Relaxed structures: Ag2GeSeTe2

In Ag2GeSeTe2, a fraction x of the Ge atoms was replaced by Si. Every composition used one cell of 12 atoms with 2 of these sites, and the atoms and the lattice relaxed.

Ag2GeSeTe2 (Cmc21), relaxed in HSE06 (VASP):
{"group": "Cmc2_1", "cell": {"a": 13.324, "b": 7.581, "c": 7.017}, "sites": [["Ag", "8b", 0.1518, 0.1636, 0.0013], ["Ge", "4a", 0, 0.3499, 0.5114], ["Se", "4a", 0, 0.3551, 0.1506], ["Te", "8b", 0.16, 0.1901, 0.6078]]}

Ag2GeSeTe2 (Cmc21), relaxed in PBEsol (GPAW):
{"group": "Cmc2_1", "cell": {"a": 13.056, "b": 7.416, "c": 7.011}, "sites": [["Ag", "8b", 0.1549, 0.1713, 0.0004], ["Ge", "4a", 0, 0.3478, 0.5076], ["Se", "4a", 0, 0.3467, 0.145], ["Te", "8b", 0.1622, 0.1805, 0.6134]]}

Ag4SiGeSe2Te4 (Cm), relaxed in PBEsol (GPAW):
{"group": "Cm", "cell": {"a": 7.391, "b": 12.995, "c": 6.953, "beta": 90.81}, "sites": [["Ag", "4b", 0.1703, 0.1542, 0.4996], ["Ag", "4b", 0.3311, 0.3479, 0.0004], ["Ge", "2a", 0.3505, 0, 0.9896], ["Se", "2a", 0.1529, 0.5, 0.8402], ["Se", "2a", 0.3553, 0, 0.36], ["Si", "2a", 0.1504, 0.5, 0.4914], ["Te", "4b", 0.1813, 0.1634, 0.8892], ["Te", "4b", 0.3128, 0.3416, 0.39]]}
